Orthorhombic In4SnSb2Se from first principles

This crystal was modelled from Ga4SnSb2Se (I-42m) by replacing Ga by In, then rearranging the Sn and Sb atoms into a pattern of space group Aem2.

Structure relaxed by r2SCAN in the program VASP. Relaxed separately: PBEsol (VASP) and the machine-learned potential PET-OMAD-S.

Computing times, on virtual CPUs of a shared AMD EPYC server
Method | k-points | One run
r2SCAN (VASP) | 4×4×3 | not given
r2SCAN (GPAW) | 4×4×3 | 9.4 min on 8 CPUs
PBEsol (VASP) | 4×4×3 | not given
MGGAC (VASP) | 4×4×3 | not given
HSE06 (VASP) | 4×4×4 | not given
PET-OMAD-S | n/a | under 1 s on 1 CPU
One run is the wall time to compute the 16-atom cell from scratch, at fixed geometry with those k-points, plus any analysis of its bands, orbitals and charges, which differs between methods. HSE06 (VASP) takes its exact exchange from every second k-point along each axis.

The density of states is a broadened average over interpolated bands, and can be 20% or more from the value at the Fermi level itself.

The crystal is orthorhombic (Aem2). Its primitive cell in extended XYZ format, in Å:
16
Lattice="-3.27 3.27 -6.3993 3.27 -3.27 -6.3993 -6.5531 -6.5531 0" pbc="T T T"
In -4.903 -8.105 -8.023
In -4.994 -1.657 -8.023
In -4.866 -4.866 -11.17
In -1.628 -1.628 -4.784
In -8.105 -4.903 -8.023
In -1.657 -4.994 -8.023
In -4.964 -4.964 -4.771
In -1.649 -1.649 -11.183
Se -0.042 -0.042 -6.393
Se -3.234 -3.234 -12.792
Sb -6.551 -6.551 -12.798
Sb -3.279 -3.279 -6.399
Sb -3.273 -0.003 -9.55
Sb -0.003 -3.273 -9.55
Sn -6.55 -3.28 -3.252
Sn -3.28 -6.55 -3.252

At 0 K, PET-OMAD-S finds no imaginary vibration in a supercell of 64 atoms. In r2SCAN another ordering, of space group Fmm2, lies 14 meV/atom lower.

Formation energy (eV/atom): r2SCAN gives −0.257, PBEsol gives −0.105, PET-OMAD-S gives −0.115
Volume per atom (Å³): r2SCAN gives 34.28, PBEsol gives 33.69, PET-OMAD-S gives 33.51
Bulk modulus (GPa): PET-OMAD-S gives 40
Density of states within 0.4 eV of E_F (states/eV per atom): r2SCAN gives 0.06, PBEsol gives 0.11

It has no band gap in r2SCAN, and the states at the Fermi level are mainly Sn p and In p. It has none in HSE06 either.